Relaxed structures: NbWO4

A uniaxial stress strained NbWO4 along [100]. Positive strain is tensile. The atoms and the rest of the lattice relaxed, so that the only stress is the imposed one.

NbWO4 (I-4m2), unstable to distortion according to a learned potential, relaxed in LDA (GPAW):
{"group": "I-4m2", "cell": {"a": 3.931, "c": 8.333}, "sites": [["Nb", "2c", 0, 0.5, 0.25], ["O", "4e", 0, 0, 0.2496], ["O", "4f", 0, 0.5, 0.5038], ["W", "2a", 0, 0, 0]]}

NbWO4 (I-4m2), +0.75% uniaxial strain along [100], relaxed in LDA (GPAW):
{"group": "Imm2", "cell": {"a": 3.928, "b": 3.961, "c": 8.326}, "sites": [["Nb", "2b", 0, 0.5, 0.7506], ["O", "2a", 0, 0, 0.2496], ["O", "2a", 0, 0, 0.7507], ["O", "2b", 0, 0.5, 0.0035], ["O", "2b", 0, 0.5, 0.4962], ["W", "2a", 0, 0, 0.9995]]}

NbWO4 (I-4m2), +1.5% uniaxial strain along [100], relaxed in LDA (GPAW):
{"group": "Imm2", "cell": {"a": 3.925, "b": 3.991, "c": 8.319}, "sites": [["Nb", "2b", 0, 0.5, 0.7511], ["O", "2a", 0, 0, 0.2497], ["O", "2a", 0, 0, 0.7509], ["O", "2b", 0, 0.5, 0.0032], ["O", "2b", 0, 0.5, 0.4961], ["W", "2a", 0, 0, 0.999]]}

NbWO4 (I-4m2), +2.25% uniaxial strain along [100], relaxed in LDA (GPAW):
{"group": "Imm2", "cell": {"a": 3.922, "b": 4.02, "c": 8.313}, "sites": [["Nb", "2b", 0, 0.5, 0.2484], ["O", "2a", 0, 0, 0.2488], ["O", "2a", 0, 0, 0.7502], ["O", "2b", 0, 0.5, 0.5039], ["O", "2b", 0, 0.5, 0.9972], ["W", "2a", 0, 0, 0.0015]]}

NbWO4 (I-4m2), +2.25% uniaxial strain along [100], other dimensions held, relaxed in LDA (GPAW):
{"group": "Imm2", "cell": {"a": 3.932, "b": 4.02, "c": 8.33}, "sites": [["Nb", "2b", 0, 0.5, 0.7514], ["O", "2a", 0, 0, 0.2495], ["O", "2a", 0, 0, 0.7515], ["O", "2b", 0, 0.5, 0.0026], ["O", "2b", 0, 0.5, 0.4963], ["W", "2a", 0, 0, 0.9988]]}
